Relaxed structures: In8Al2As8BiSb

In In8Al2As8BiSb, every As atom was replaced by N or P. Each began in the structure of In8Al2As8BiSb, and the atoms and the lattice relaxed within its symmetry.

In8Al2N8BiSb (Pm), unstable to distortion according to a learned potential, relaxed in PBEsol (VASP):
{"group": "Pm", "cell": {"a": 6.289, "b": 3.615, "c": 15.768, "beta": 97.67}, "sites": [["Al", "1a", 0.1782, 0, 0.504], ["Al", "1b", 0.6613, 0.5, 0.5059], ["Bi", "1a", 0.8038, 0, 0.4003], ["In", "1a", 0.3415, 0, 0.0302], ["In", "1a", 0.5564, 0, 0.6693], ["In", "1a", 0.7342, 0, 0.2078], ["In", "1a", 0.9497, 0, 0.8486], ["In", "1b", 0.0567, 0.5, 0.6674], ["In", "1b", 0.2355, 0.5, 0.2118], ["In", "1b", 0.4488, 0.5, 0.8496], ["In", "1b", 0.8427, 0.5, 0.0292], ["N", "1a", 0.2093, 0, 0.6217], ["N", "1a", 0.388, 0, 0.1715], ["N", "1a", 0.6018, 0, 0.8061], ["N", "1a", 0.9956, 0, 0.9874], ["N", "1b", 0.1021, 0.5, 0.8047], ["N", "1b", 0.4953, 0.5, 0.9885], ["N", "1b", 0.7077, 0.5, 0.6234], ["N", "1b", 0.8901, 0.5, 0.1704], ["Sb", "1b", 0.3013, 0.5, 0.4021]]}

In8Al2P8BiSb (Pm), relaxed in PBEsol (VASP):
{"group": "Pm", "cell": {"a": 7.278, "b": 4.216, "c": 17.324, "beta": 97.96}, "sites": [["Al", "1a", 0.1607, 0, 0.4664], ["Al", "1b", 0.6511, 0.5, 0.4678], ["Bi", "1a", 0.8026, 0, 0.4058], ["In", "1a", 0.3477, 0, 0.0443], ["In", "1a", 0.5509, 0, 0.653], ["In", "1a", 0.7453, 0, 0.2382], ["In", "1a", 0.9494, 0, 0.8473], ["In", "1b", 0.0511, 0.5, 0.651], ["In", "1b", 0.247, 0.5, 0.2417], ["In", "1b", 0.4486, 0.5, 0.8484], ["In", "1b", 0.8491, 0.5, 0.0434], ["P", "1a", 0.2025, 0, 0.6034], ["P", "1a", 0.3955, 0, 0.193], ["P", "1a", 0.5995, 0, 0.801], ["P", "1a", 0.9991, 0, 0.9957], ["P", "1b", 0.0997, 0.5, 0.7994], ["P", "1b", 0.499, 0.5, 0.9969], ["P", "1b", 0.7007, 0.5, 0.6047], ["P", "1b", 0.8982, 0.5, 0.1921], ["Sb", "1b", 0.302, 0.5, 0.4065]]}

In8Al2P8BiSb (Pm), held on the lattice of In8Al2As8BiSb, relaxed in r2SCAN (VASP):
{"group": "Pm", "cell": {"a": 7.516, "b": 4.354, "c": 17.871, "beta": 97.97}, "sites": [["Al", "1a", 0.1609, 0, 0.467], ["Al", "1b", 0.651, 0.5, 0.4681], ["Bi", "1a", 0.8032, 0, 0.4076], ["In", "1a", 0.3474, 0, 0.0441], ["In", "1a", 0.5505, 0, 0.6526], ["In", "1a", 0.7459, 0, 0.2386], ["In", "1a", 0.9495, 0, 0.8473], ["In", "1b", 0.0507, 0.5, 0.6511], ["In", "1b", 0.2474, 0.5, 0.2418], ["In", "1b", 0.4489, 0.5, 0.8481], ["In", "1b", 0.8487, 0.5, 0.0434], ["P", "1a", 0.202, 0, 0.6026], ["P", "1a", 0.3961, 0, 0.1927], ["P", "1a", 0.5996, 0, 0.8002], ["P", "1a", 0.9988, 0, 0.9954], ["P", "1b", 0.0997, 0.5, 0.799], ["P", "1b", 0.4987, 0.5, 0.9963], ["P", "1b", 0.7001, 0.5, 0.6036], ["P", "1b", 0.8982, 0.5, 0.1918], ["Sb", "1b", 0.3026, 0.5, 0.4085]]}

In8Al2P8BiSb (Pm), held on the lattice of In8Al2As8BiSb, relaxed in PBEsol (VASP):
{"group": "Pm", "cell": {"a": 7.487, "b": 4.346, "c": 17.816, "beta": 97.91}, "sites": [["Al", "1a", 0.1614, 0, 0.4669], ["Al", "1b", 0.6512, 0.5, 0.4682], ["Bi", "1a", 0.803, 0, 0.4071], ["In", "1a", 0.3473, 0, 0.044], ["In", "1a", 0.5506, 0, 0.6529], ["In", "1a", 0.7458, 0, 0.2383], ["In", "1a", 0.9496, 0, 0.8474], ["In", "1b", 0.0509, 0.5, 0.6512], ["In", "1b", 0.2473, 0.5, 0.2414], ["In", "1b", 0.449, 0.5, 0.8482], ["In", "1b", 0.8486, 0.5, 0.0433], ["P", "1a", 0.2022, 0, 0.6032], ["P", "1a", 0.3959, 0, 0.1925], ["P", "1a", 0.5996, 0, 0.8005], ["P", "1a", 0.9987, 0, 0.9954], ["P", "1b", 0.0997, 0.5, 0.7992], ["P", "1b", 0.4985, 0.5, 0.9964], ["P", "1b", 0.7002, 0.5, 0.6043], ["P", "1b", 0.898, 0.5, 0.1917], ["Sb", "1b", 0.3024, 0.5, 0.4077]]}
